Relaxed structures: ZrAuIn

The Zr and In atoms of ZrAuIn were arranged in different patterns on the sites that they share. All patterns used one cell of 12 atoms with 8 of these sites, and the atoms and the lattice relaxed.

ZrAuIn (F-43m), relaxed in r2SCAN (VASP):
{"group": "F-43m", "cell": {"a": 6.47}, "sites": [["Au", "4c", 0.25, 0.25, 0.25], ["In", "4b", 0, 0, 0.5], ["Zr", "4a", 0, 0, 0]]}

ZrAuIn (F-43m), relaxed in PBEsol (Quantum ESPRESSO):
{"group": "F-43m", "cell": {"a": 6.413}, "sites": [["Au", "4c", 0.25, 0.25, 0.25], ["In", "4b", 0, 0, 0.5], ["Zr", "4a", 0, 0, 0]]}

ZrAuIn (P42/mmc), relaxed in r2SCAN (VASP):
{"group": "P4_2/mmc", "cell": {"a": 4.566, "c": 6.74}, "sites": [["Au", "2c", 0, 0.5, 0], ["In", "2f", 0.5, 0.5, 0.25], ["Zr", "2e", 0, 0, 0.25]]}

ZrAuIn (P42/mmc), relaxed in PBEsol (Quantum ESPRESSO):
{"group": "P4_2/mmc", "cell": {"a": 4.524, "c": 6.688}, "sites": [["Au", "2c", 0, 0.5, 0], ["In", "2f", 0.5, 0.5, 0.25], ["Zr", "2e", 0, 0, 0.25]]}

ZrAuIn (P-42m), relaxed in PBEsol (Quantum ESPRESSO):
{"group": "P-42m", "cell": {"a": 6.517, "c": 6.41}, "sites": [["Au", "4n", 0.2486, 0.2486, 0.2574], ["In", "1c", 0, 0, 0.5], ["In", "1d", 0.5, 0.5, 0], ["In", "2e", 0, 0.5, 0], ["Zr", "1a", 0, 0, 0], ["Zr", "1b", 0.5, 0.5, 0.5], ["Zr", "2f", 0, 0.5, 0.5]]}

ZrAuIn (P-43m), relaxed in PBEsol (Quantum ESPRESSO):
{"group": "P-43m", "cell": {"a": 6.502}, "sites": [["Au", "4e", 0.244, 0.244, 0.756], ["In", "1b", 0.5, 0.5, 0.5], ["In", "3c", 0, 0.5, 0.5], ["Zr", "1a", 0, 0, 0], ["Zr", "3d", 0, 0, 0.5]]}
